Relaxed structures: Al6PAs5

In Al6PAs5, every P atom was replaced by N or Sb. Each began in the structure of Al6PAs5, and the atoms and the lattice relaxed within its symmetry.

Al6PAs5 (R3), relaxed in LC-ωPBE (VASP):
{"group": "R3", "cell": {"a": 6.827, "c": 19.439}, "sites": [["Al", "3a", 0, 0, 0.331], ["Al", "3a", 0, 0, 0.6678], ["Al", "3a", 0, 0, 0.999], ["Al", "9b", 0.0015, 0.675, 0.1676], ["As", "3a", 0, 0, 0.5426], ["As", "3a", 0, 0, 0.8741], ["As", "9b", 0.002, 0.6686, 0.042], ["P", "3a", 0, 0, 0.2087]]}

Al6NAs5 (R3), relaxed in PBEsol (VASP):
{"group": "R3", "cell": {"a": 6.652, "c": 18.864}, "sites": [["Al", "3a", 0, 0, 0.0084], ["Al", "3a", 0, 0, 0.3225], ["Al", "3a", 0, 0, 0.686], ["Al", "9b", 0.0606, 0.6793, 0.4935], ["As", "3a", 0, 0, 0.1361], ["As", "3a", 0, 0, 0.4518], ["As", "9b", 0.0039, 0.6521, 0.2904], ["N", "3a", 0, 0, 0.7914]]}

Al6NAs5 (R3), relaxed in r2SCAN (VASP):
{"group": "R3", "cell": {"a": 6.649, "c": 18.888}, "sites": [["Al", "3a", 0, 0, 0.0069], ["Al", "3a", 0, 0, 0.3245], ["Al", "3a", 0, 0, 0.6854], ["Al", "9b", 0.0584, 0.6773, 0.4938], ["As", "3a", 0, 0, 0.1337], ["As", "3a", 0, 0, 0.4531], ["As", "9b", 0.0036, 0.654, 0.2905], ["N", "3a", 0, 0, 0.7915]]}

Al6SbAs5 (R3), relaxed in PBEsol (VASP):
{"group": "R3", "cell": {"a": 7.038, "c": 20.05}, "sites": [["Al", "3a", 0, 0, 0.0029], ["Al", "3a", 0, 0, 0.3389], ["Al", "3a", 0, 0, 0.6639], ["Al", "9b", 0.0206, 0.6832, 0.4982], ["As", "3a", 0, 0, 0.5401], ["As", "3a", 0, 0, 0.8784], ["As", "9b", 0.0051, 0.6669, 0.375], ["Sb", "3a", 0, 0, 0.208]]}

Al6SbAs5 (R3), relaxed in LC-ωPBE (VASP):
{"group": "R3", "cell": {"a": 6.96, "c": 19.834}, "sites": [["Al", "3a", 0, 0, 0.3357], ["Al", "3a", 0, 0, 0.6612], ["Al", "3a", 0, 0, 0.9975], ["Al", "9b", 0.0035, 0.6506, 0.8351], ["As", "3a", 0, 0, 0.1221], ["As", "3a", 0, 0, 0.4596], ["As", "9b", 0.0002, 0.6713, 0.2916], ["Sb", "3a", 0, 0, 0.7919]]}
